Monoclinic SnWO5 from first principles

The starting structure is that of Ta2O5 (P2/m), with Ta replaced by equal parts of Sn and W in one ordered arrangement.

The geometry is from PBEsol (VASP, 520 eV cutoff) under symmetry constraints. Single-point runs followed with G0W0@PBE (VASP). Values from the machine-learned potential SevenNet-0 follow a separate relaxation.

Computing times, on virtual CPUs of a shared server
Method | k-points | One run
PBEsol (VASP) | 7×7×4 | 1.8 min on 1 CPU
HSE06 (VASP) | 4×4×2 | 6 min on 2 CPUs
G0W0@PBE (VASP) | 3×3×2 | 6.9 min on 8 CPUs
SevenNet-0 | n/a | under 1 s on 1 CPU
One run is the wall time to compute the 7-atom cell from scratch, at fixed geometry with those k-points, plus any analysis of its bands, orbitals and charges, which differs between methods.

A machine-learned potential finds that this structure, once disturbed, distorts and gains at least 6 meV per atom. The G0W0@PBE k-mesh misses a band edge, which was reached by a step of 0.27 eV along the PBEsol bands. Spin-orbit coupling is left out of the properties listed below, though the crystal holds W.

Property | Method and value
Band gap (eV) | PBEsol gives 0.32, G0W0@PBE gives 1.55
Formation energy (eV/atom) | PBEsol gives −1.854
Volume per atom (Å³) | PBEsol gives 13.65, SevenNet-0 gives 14.27
Bulk modulus (GPa) | SevenNet-0 gives 105
Highest TO phonon at Γ (cm⁻¹) | PBEsol gives 876, SevenNet-0 gives 830

In PBEsol the gap is indirect; the valence edge is mainly O p; the conduction edge is mainly W d. mBJ in the program VASP has no result, as it failed a test of convergence.

At 0 K, PBEsol finds it unstable, with imaginary vibration at the zone centre (down to 104i cm⁻¹).

data_SnWO5
_symmetry_space_group_name_H-M 'Pm'
_symmetry_Int_Tables_number 6
_cell_length_a 3.794
_cell_length_b 3.778
_cell_length_c 6.73
_cell_angle_alpha 90
_cell_angle_beta 98.02
_cell_angle_gamma 90
loop_
_atom_site_label
_atom_site_fract_x
_atom_site_fract_y
_atom_site_fract_z
O1 0.6855 0.5 0.7945
O2 0.2186 0.5 0.2696
O3 0.201 0 0.8255
O4 0.76 0 0.0891
O5 0.6135 0 0.5132
Sn1 0.3123 0 0.2255
W1 0.7091 0 0.7827